Relaxed structures: Ba3CaF8

One point defect at a time was put into Ba3CaF8: Ba vacancy (site 1 of 2); Ca-on-Ba antisite (site 2 of 2). The perfect cell has 24 atoms. Its lattice was held, and the atoms relaxed.

Ba3CaF8 (I4/mmm), relaxed in r2SCAN (VASP):
{"group": "I4/mmm", "cell": {"a": 6.015, "c": 11.973}, "sites": [["Ba", "2a", 0, 0, 0], ["Ba", "4d", 0, 0.5, 0.25], ["Ca", "2b", 0, 0, 0.5], ["F", "16m", 0.2346, 0.2346, 0.3819]]}

Ba3CaF8 (started in I4/mmm), relaxed in PBEsol (GPAW) (doubtful: it relaxed to a cell whose proportions differ from the given one's by over 8%):
{"group": "Fmmm", "cell": {"a": 8.474, "b": 8.474, "c": 11.94}, "sites": [["Ba", "4a", 0, 0, 0], ["Ba", "8f", 0.25, 0.25, 0.25], ["Ca", "4b", 0, 0, 0.5], ["F", "16m", 0, 0.2349, 0.3818], ["F", "16n", 0.2347, 0, 0.3819]]}

Ba3CaF8 (started in I4/mmm), relaxed in GAM (VASP):
{"group": "Fmmm", "cell": {"a": 8.622, "b": 8.622, "c": 12.142}, "sites": [["Ba", "4a", 0, 0, 0], ["Ba", "8f", 0.25, 0.25, 0.25], ["Ca", "4b", 0, 0, 0.5], ["F", "16m", 0, 0.2356, 0.3815], ["F", "16n", 0.2351, 0, 0.3815]]}

Ba3CaF8 (I4/mmm), relaxed in WC (SIESTA):
{"group": "I4/mmm", "cell": {"a": 5.984, "c": 11.918}, "sites": [["Ba", "2a", 0, 0, 0], ["Ba", "4d", 0, 0.5, 0.25], ["Ca", "2b", 0, 0, 0.5], ["F", "16m", 0.2351, 0.2351, 0.3816]]}

A neutral Ba vacancy (site 1 of 2) in Ba3CaF8 (I4/mmm), 24-atom cell, spin-polarized, relaxed in r2SCAN (VASP):
{"group": "Cmmm", "cell": {"a": 8.506, "b": 11.973, "c": 8.506}, "sites": [["Ba", "2c", 0, 0.5, 0.5], ["Ba", "8m", 0.25, 0.25, 0.2463], ["Ca", "2b", 0, 0.5, 0], ["Ca", "2d", 0, 0, 0.5], ["F", "8n", 0, 0.1299, 0.2969], ["F", "8n", 0, 0.3836, 0.2408], ["F", "8p", 0.2039, 0.3724, 0], ["F", "8q", 0.2422, 0.1183, 0.5]]}

A neutral Ba vacancy (site 1 of 2) in Ba3CaF8 (I4/mmm), 24-atom cell, spin-polarized, relaxed in PBEsol (GPAW) (doubtful: it relaxed to a cell whose proportions differ from the given one's by over 8%):
{"group": "Cmmm", "cell": {"a": 8.474, "b": 11.94, "c": 8.474}, "sites": [["Ba", "2c", 0, 0.5, 0.5], ["Ba", "8m", 0.25, 0.25, 0.2457], ["Ca", "2b", 0, 0.5, 0], ["Ca", "2d", 0, 0, 0.5], ["F", "8n", 0, 0.1302, 0.2992], ["F", "8n", 0, 0.3834, 0.2422], ["F", "8p", 0.203, 0.3729, 0], ["F", "8q", 0.244, 0.1179, 0.5]]}

A neutral Ba vacancy (site 1 of 2) in Ba3CaF8 (I4/mmm), 24-atom cell, spin-polarized, relaxed in GAM (VASP):
{"group": "Cmmm", "cell": {"a": 8.622, "b": 12.142, "c": 8.622}, "sites": [["Ba", "2c", 0, 0.5, 0.5], ["Ba", "8m", 0.25, 0.25, 0.2452], ["Ca", "2b", 0, 0.5, 0], ["Ca", "2d", 0, 0, 0.5], ["F", "8n", 0, 0.1278, 0.2961], ["F", "8n", 0, 0.3822, 0.24], ["F", "8p", 0.2106, 0.377, 0], ["F", "8q", 0.2444, 0.1188, 0.5]]}

A neutral Ba vacancy (site 1 of 2) in Ba3CaF8 (I4/mmm), 24-atom cell, spin-polarized, relaxed in WC (SIESTA):
{"group": "Cmmm", "cell": {"a": 8.462, "b": 11.918, "c": 8.462}, "sites": [["Ba", "2c", 0, 0.5, 0.5], ["Ba", "8m", 0.25, 0.25, 0.2457], ["Ca", "2b", 0, 0.5, 0], ["Ca", "2d", 0, 0, 0.5], ["F", "8n", 0, 0.1301, 0.2979], ["F", "8n", 0, 0.383, 0.2408], ["F", "8p", 0.2076, 0.3747, 0], ["F", "8q", 0.244, 0.1181, 0.5]]}

A neutral Ca-on-Ba antisite (site 2 of 2) in Ba3CaF8 (I4/mmm), 24-atom cell, relaxed in r2SCAN (VASP):
{"group": "C222", "cell": {"a": 8.506, "b": 11.973, "c": 8.506}, "sites": [["Ba", "2b", 0, 0.5, 0], ["Ba", "2c", 0, 0.5, 0.5], ["Ba", "2d", 0, 0, 0.5], ["Ba", "4k", 0.25, 0.25, 0.7545], ["Ca", "2a", 0, 0, 0], ["Ca", "4k", 0.25, 0.25, 0.2431], ["F", "8l", 0.0095, 0.1223, 0.2325], ["F", "8l", 0.0174, 0.3659, 0.2477], ["F", "8l", 0.2372, 0.1242, 0.0124], ["F", "8l", 0.2487, 0.1328, 0.4816]]}

A neutral Ca-on-Ba antisite (site 2 of 2) in Ba3CaF8 (I4/mmm), 24-atom cell, relaxed in PBEsol (GPAW) (doubtful: it relaxed to a cell whose proportions differ from the given one's by over 8%):
{"group": "C222", "cell": {"a": 8.474, "b": 11.94, "c": 8.474}, "sites": [["Ba", "2b", 0, 0.5, 0], ["Ba", "2c", 0, 0.5, 0.5], ["Ba", "2d", 0, 0, 0.5], ["Ba", "4k", 0.25, 0.25, 0.7547], ["Ca", "2a", 0, 0, 0], ["Ca", "4k", 0.25, 0.25, 0.2432], ["F", "8l", 0.0088, 0.122, 0.2325], ["F", "8l", 0.0174, 0.3659, 0.2477], ["F", "8l", 0.2375, 0.1243, 0.0125], ["F", "8l", 0.2487, 0.1327, 0.4818]]}

A neutral Ca-on-Ba antisite (site 2 of 2) in Ba3CaF8 (I4/mmm), 24-atom cell, relaxed in GAM (VASP):
{"group": "C222", "cell": {"a": 8.622, "b": 12.142, "c": 8.622}, "sites": [["Ba", "2b", 0, 0.5, 0], ["Ba", "2c", 0, 0.5, 0.5], ["Ba", "2d", 0, 0, 0.5], ["Ba", "4k", 0.25, 0.25, 0.7549], ["Ca", "2a", 0, 0, 0], ["Ca", "4k", 0.25, 0.25, 0.243], ["F", "8l", 0.0071, 0.1216, 0.2322], ["F", "8l", 0.0162, 0.3661, 0.2477], ["F", "8l", 0.2383, 0.1246, 0.0133], ["F", "8l", 0.2484, 0.1323, 0.482]]}

A neutral Ca-on-Ba antisite (site 2 of 2) in Ba3CaF8 (I4/mmm), 24-atom cell, relaxed in WC (SIESTA):
{"group": "C222", "cell": {"a": 8.462, "b": 11.918, "c": 8.462}, "sites": [["Ba", "2b", 0, 0.5, 0], ["Ba", "2c", 0, 0.5, 0.5], ["Ba", "2d", 0, 0, 0.5], ["Ba", "4k", 0.25, 0.25, 0.7548], ["Ca", "2a", 0, 0, 0], ["Ca", "4k", 0.25, 0.25, 0.2437], ["F", "8l", 0.009, 0.1222, 0.233], ["F", "8l", 0.0168, 0.3662, 0.248], ["F", "8l", 0.2376, 0.1243, 0.0126], ["F", "8l", 0.2488, 0.1327, 0.4824]]}
